Computed properties of Sn2Ge2Se2STe (Pm)

Sn2Ge2Se2STe was built from Sn2Ge2Se3Te (Pm; itself made from GeSe by substitution) by replacing 33.3% of the Se by S in an ordered pattern.

The geometry is from rev-vdW-DF2 (Quantum ESPRESSO, 60 Ry cutoff) under symmetry constraints. Single-point runs followed with G0W0@PBE (VASP) and rSCAN (VASP).

Computing times, on virtual CPUs of a shared server
Method | k-points | One run
rev-vdW-DF2 (Quantum ESPRESSO) | 6×6×2 | 4.5 min on 8 CPUs
rSCAN (VASP) | 6×6×2 | not given
HSE06 (VASP) | 3×4×1 | not given
G0W0@PBE (VASP) | 3×3×1 | not given
One run is the wall time to compute the 8-atom cell from scratch, at fixed geometry with those k-points, plus any analysis of its bands, orbitals and charges, which differs between methods.

The G0W0@PBE k-mesh misses a band edge, which was reached by a step of 0.21 eV along the rev-vdW-DF2 bands. Spin-orbit coupling is left out of the properties listed below, though the crystal holds Te. The formation energy's elemental references include the S8 molecule. In rSCAN, the valence edge lies off the points of symmetry and was only roughly located, which at times puts the hole mass 10% or more off. A review of the runs doubts the band gap from HSE06 (VASP), as the step to a band edge, which was taken from another method's bands, may not hold here.

Band gap (eV): rev-vdW-DF2 gives 0.46, G0W0@PBE gives 0.70, rSCAN gives 0.64
Formation energy (eV/atom): rev-vdW-DF2 gives −0.308
Volume per atom (Å³): rev-vdW-DF2 gives 26.44
Harmonic-mean hole mass (m_e): rSCAN gives 0.28

In rev-vdW-DF2 the gap is indirect; the valence edge is mainly Te p, Se p and Sn s. LDA in the program VASP disagrees on the volume per atom, giving 24.40 Å³.

The polar vibrations of monochalcogenides of Ge, Sn or Pb are sensitive to the pseudopotential, the basis and, with a narrow gap or none, the k-mesh. Under one functional, two programs can differ on them by tens of cm⁻¹, and even on whether the cell is stable, so a difference between methods needn't come from the functional. At 0 K, local-orbital LDA in the program CP2K finds no imaginary vibration at the zone centre.

The crystal is monoclinic (Pm). Its primitive cell in POSCAR format:
Sn2Ge2Se2STe
1.0
4.6009 0 -0.0161
0 4.0489 0
-0.0394 0 11.3536
Ge S Se Sn Te
2 1 2 2 1
Direct
0.6121 0 0.3744
0.347 0.5 0.6046
0.5125 0 0.1636
0.9893 0 0.6371
0.9806 0.5 0.3631
0.1364 0.5 0.1274
0.9384 0 0.8808
0.4837 0.5 0.8489